Tetragonal TaTiNbMo5 from first principles

TaTiNbMo5 was built from TaNb2Mo5 (I4/mmm) by replacing 50% of the Nb by Ti in an ordered pattern.

How was it computed?
Our DFT code relaxed the cell in r2SCAN, with our DFT code's soft PAW datasets, plane waves to 500 eV, Gaussian smearing of 0.1 eV. That geometry also served for RPA@r2SCAN (VASP). A copy was also relaxed with the hybrid HSE06 (our DFT code) and PBEsol (our DFT code).

Computing times, on virtual CPUs of a shared AMD EPYC server
Method | k-points | One run
r2SCAN (our DFT code) | 8×8×8 | 64 s on 1 CPU
r2SCAN (VASP) | 8×8×8 | not given
PBEsol (our DFT code) | 8×8×8 | 60 s on 1 CPU
r2SCAN+SOC (our DFT code) | 8×8×8 | 2.9 min on 4 CPUs
HSE06 (our DFT code) | 7×7×7 | 68 s on 6 CPUs
RPA@r2SCAN (VASP) | n/a | not given
One run is the wall time to compute the 8-atom cell from scratch, at fixed geometry with those k-points, plus any analysis of its bands, orbitals and charges, which differs between methods. The RPA's time for a cell covers about twenty starts of its program, on the primitive cell and several k-meshes, which count as one run.

The RPA's numerical error is about 5 meV per atom in a crystal with a clear gap and 15 in one without, or at times three times that, so it doesn't resolve smaller differences. HSE06 tends to make a metal's bands too wide and its moments too large, so a GGA is often nearer to measurement. The density of states is a broadened average over interpolated bands, and can be 20% or more from the value at the Fermi level itself.

Where are the atoms?
data_TaTiNbMo5
_symmetry_space_group_name_H-M 'I4mm'
_symmetry_Int_Tables_number 107
_cell_length_a 4.501
_cell_length_b 4.501
_cell_length_c 12.734
_cell_angle_alpha 90
_cell_angle_beta 90
_cell_angle_gamma 90
loop_
_atom_site_label
_atom_site_fract_x
_atom_site_fract_y
_atom_site_fract_z
Ti1 0 0 0.2488
Nb1 0 0 0.7509
Mo1 0 0 0.4983
Mo2 0 0.5 0.124
Mo3 0 0.5 0.3762
Ta1 0 0 0.0017

What does the calculation predict?
Method | Formation energy (eV/atom) | Volume per atom (Å³) | Density of states at E_F (states/eV per atom)
r2SCAN | −0.127 | 16.13 | 0.65
HSE06 | −0.115 | 15.93 | 0.57
PBEsol | −0.134 | 15.78 | 0.63
RPA@r2SCAN | −0.107 | n/a | n/a

It has no band gap in r2SCAN. It has none in HSE06 either.

What is known of its stability?
At 0 K, the machine-learned potential PET-OMat-S finds no imaginary vibration in a supercell of 64 atoms.